Ca2Pd3Al4Ge (P-4m2)

The starting structure is a calculated one from the Alexandria database (agm004513072).

Our DFT code relaxed the cell in r2SCAN, with our DFT code's soft PAW datasets, plane waves to 500 eV, Gaussian smearing of 0.1 eV. A copy was also relaxed with the machine-learned potential PET-OMat-S, LAK (VASP) and the hybrid HSE06 (our DFT code).

Computing times, on virtual CPUs of a shared AMD EPYC server
Method | k-points | One run
r2SCAN (our DFT code) | 8×8×3 | 73 s on 1 CPU
r2SCAN (VASP) | 8×8×3 | not given
LAK (VASP) | 8×8×3 | not given
HSE06 (our DFT code) | 8×8×3 | 64 s on 6 CPUs
PET-OMat-S | n/a | under 1 s on 1 CPU
One run is the wall time to compute the 10-atom cell from scratch, at fixed geometry with those k-points, plus any analysis of its bands, orbitals and charges, which differs between methods.

HSE06 tends to make a metal's bands too wide and its moments too large, so a GGA is often nearer to measurement. The density of states is a broadened average over interpolated bands, and can be 20% or more from the value at the Fermi level itself.

The crystal is tetragonal (P-4m2). Its primitive cell in JSON:
{"lattice_angstrom": [[4.2335, 0.0, 0.0], [0.0, 4.2335, 0.0], [0.0, 0.0, 10.6235]], "species": ["Al", "Al", "Al", "Al", "Ca", "Ca", "Ge", "Pd", "Pd", "Pd"], "fractional": [[0.5, 0.5, 0.5], [0.0, 0.0, 0.5], [0.0, 0.5, 0.8631], [0.5, 0.0, 0.1369], [0.0, 0.5, 0.2494], [0.5, 0.0, 0.7506], [0.5, 0.5, 0.0], [0.0, 0.0, 0.0], [0.0, 0.5, 0.6296], [0.5, 0.0, 0.3704]]}

At 0 K, PET-OMat-S finds no imaginary vibration in a supercell of 40 atoms.

Property | r2SCAN | PET-OMat-S | LAK | HSE06
Formation energy (eV/atom) | −0.700 | −0.670 | −0.599 | −0.752
Bulk modulus (GPa) | n/a | 77 | n/a | n/a
Density of states within 0.4 eV of E_F (states/eV per atom) | 0.43 | n/a | 0.43 | 0.38